Crystal record: Ga4Al2P3As3 (Pm)

The starting structure is that of GaP (F-43m), with 1/3 of the Ga replaced by Al and 1/2 of the P replaced by As in one ordered arrangement.

Method
Our DFT code relaxed the cell in PBEsol, with our DFT code's soft PAW datasets, plane waves to 420 eV, Gaussian smearing of 0.02 eV. That geometry also served for the hybrid r2SCAN0 (our DFT code). A copy was also relaxed with the machine-learned potential PET-OMat-S.

Computing times, on virtual CPUs of a shared Intel Xeon (Granite Rapids) server
Method | k-points | One run
PBEsol (our DFT code) | 4×7×3 | 2.5 min on 1 CPU
SCAN (VASP) | 4×7×3 | not given
r2SCAN0 (our DFT code) | 2×4×2 | 3.6 min on 4 CPUs
PET-OMat-S | n/a | under 1 s on 1 CPU
One run is the wall time to compute the 12-atom cell from scratch, at fixed geometry with those k-points, plus any analysis of its bands, orbitals and charges, which differs between methods.

The formation energy's elemental references include orthorhombic P.

Structure
The crystal is monoclinic, Pm (No. 6), with a = 6.800 Å, b = 3.928 Å, c = 9.627 Å, β = 90.0°. Its sites are Al 1b (0.840, 1/2, 0.671), 1a (0.326, 0, 0.669); P 1b (0.165, 1/2, 0.080), 1a (0.999, 0, 0.754), 1a (0.668, 0, 0.083); Ga 1a (0.000, 0, 0.001), 1a (0.668, 0, 0.328), 1b (0.500, 1/2, 0.007), 1b (0.166, 1/2, 0.324); As 1b (0.501, 1/2, 0.753), 1a (0.332, 0, 0.414), 1b (0.835, 1/2, 0.417).

Stability
At 0 K, PBEsol finds no imaginary vibration at the zone centre.

Properties
Property | Method and value
Band gap (eV) | PBEsol gives 1.17, r2SCAN0 gives 2.74
Formation energy (eV/atom) | PBEsol gives −0.400, PET-OMat-S gives −0.425
Volume per atom (Å³) | PBEsol gives 21.43, PET-OMat-S gives 22.23
Bulk modulus (GPa) | PBEsol gives 78, PET-OMat-S gives 69

In PBEsol the gap is direct; the conduction edge is mainly Ga s and P s.